Relaxed structures: GeSiC2

One point defect at a time was put into GeSiC2: Si interstitial; H interstitial. The perfect cell has 36 atoms. Its lattice was held, and the atoms relaxed.

A neutral Si interstitial in GeSiC2 (P3m1), 36-atom cell, relaxed in PBEsol:
{"group": "R3m", "cell": {"a": 9.44, "c": 15.536}, "sites": [["C", "9b", 0.106, 0.553, 0.4512], ["C", "9b", 0.1093, 0.2187, 0.453], ["C", "9b", 0.1096, 0.5548, 0.7906], ["C", "9b", 0.2172, 0.1086, 0.2931], ["C", "9b", 0.2212, 0.4424, 0.6283], ["C", "9b", 0.222, 0.4441, 0.2942], ["Ge", "9b", 0.2199, 0.1099, 0.5005], ["Ge", "9b", 0.2216, 0.4432, 0.4923], ["Ge", "9b", 0.2219, 0.4438, 0.8324], ["Si", "3a", 0, 0, 0.9266], ["Si", "9b", 0.0912, 0.5456, 0.6733], ["Si", "9b", 0.1104, 0.2208, 0.6656], ["Si", "9b", 0.111, 0.2219, 0.3325]]}

A neutral H interstitial in GeSiC2 (P3m1), 36-atom cell, spin-polarized, relaxed in PBEsol:
37
Lattice="4.72 -2.7251 5.1786 0 -5.4502 -5.1786 4.72 2.7251 -5.1786" pbc="T T T"
Ge 4.72 -0.908 -8.244
Ge 3.146 -3.614 -7.793
Ge 6.294 -3.614 -7.793
H 4.721 -0.91 -6.569
C 3.156 -3.611 -5.814
C 6.284 -3.611 -5.814
C 4.72 -0.908 -5.434
Si 1.603 -4.559 -5.272
Si 7.837 -4.559 -5.272
Si 4.72 -4.535 -5.203
Si 3.12 -1.832 -5.121
Si 6.32 -1.832 -5.121
Si 4.72 0.939 -5.121
C 1.627 -4.573 -3.409
C 7.812 -4.573 -3.409
C 4.72 -4.528 -3.315
C 3.125 -1.829 -3.255
C 6.315 -1.829 -3.255
C 4.72 0.933 -3.255
Ge 4.72 -6.358 -2.652
Ge 3.13 -3.643 -2.614
Ge 6.31 -3.643 -2.614
Ge 1.556 -0.918 -2.614
Ge 4.72 -0.908 -2.604
Ge 7.884 -0.918 -2.614
C 4.72 -6.358 -0.657
C 3.123 -3.637 -0.635
C 6.317 -3.637 -0.635
C 1.559 -0.927 -0.635
C 4.72 -0.908 -0.61
C 7.881 -0.927 -0.636
Si 4.72 -4.508 -0.093
Si 3.141 -1.82 -0.025
Si 6.299 -1.82 -0.025
C 4.72 -4.479 1.769
C 3.134 -1.824 1.863
C 6.305 -1.824 1.863
